Relaxed structures: Mn

Films of Mn were cut with (001), (110), (111) or (311) faces. Each has the bulk's composition, and bare surfaces. The in-plane lattice was held at the bulk's, and all atoms relaxed.

The (001) surface of Mn (Fm-3m), 13.8 Å film, relaxed in PBEsol (doubtful):
8
Lattice="2.447 0 0 0 2.447 0 0 0 25.1087" pbc="T T F"
Mn 1.224 1.224 6.591
Mn 0 0 8.22
Mn 1.224 1.224 9.955
Mn 0 0 11.697
Mn 1.224 1.224 13.412
Mn 0 0 15.153
Mn 1.224 1.224 16.889
Mn 0 0 18.518

The (110) surface of Mn (Fm-3m), 13.5 Å film, relaxed in PBEsol (doubtful):
11
Lattice="2.447 0 0 0 3.4606 0 0 0 25.2316" pbc="T T F"
Mn 1.224 1.73 6.678
Mn 0 0 7.674
Mn 1.224 1.73 8.915
Mn 0 0 10.163
Mn 1.224 1.73 11.412
Mn 0 0 12.616
Mn 1.224 1.73 13.82
Mn 0 0 15.069
Mn 1.224 1.73 16.317
Mn 0 0 17.558
Mn 1.224 1.73 18.553

The (111) surface of Mn (Fm-3m), 14.0 Å film, relaxed in PBEsol (doubtful):
7
Lattice="2.447 0 0 -1.2235 2.1192 0 0 0 24.9845" pbc="T T F"
Mn 0 1.413 6.571
Mn 1.224 0.706 8.449
Mn 0 0 10.509
Mn 0 1.413 12.492
Mn 1.224 0.706 14.476
Mn 0 0 16.536
Mn 0 1.413 18.413

The (311) surface of Mn (Fm-3m), 13.6 Å film, relaxed in PBEsol (doubtful):
13
Lattice="4.2384 0 0 -0.7064 2.3428 0 0 0 25.5174" pbc="T T F"
Mn 1.311 1.673 6.669
Mn 3.51 1.058 7.498
Mn 1.428 0.431 8.62
Mn 2.845 2.136 9.589
Mn 0.707 1.491 10.7
Mn 2.826 0.852 11.703
Mn 0.706 0.213 12.759
Mn 2.118 1.917 13.814
Mn 0 1.278 14.817
Mn 2.1 0.633 15.929
Mn 3.517 2.338 16.898
Mn 1.435 1.711 18.02
Mn 3.633 1.096 18.848
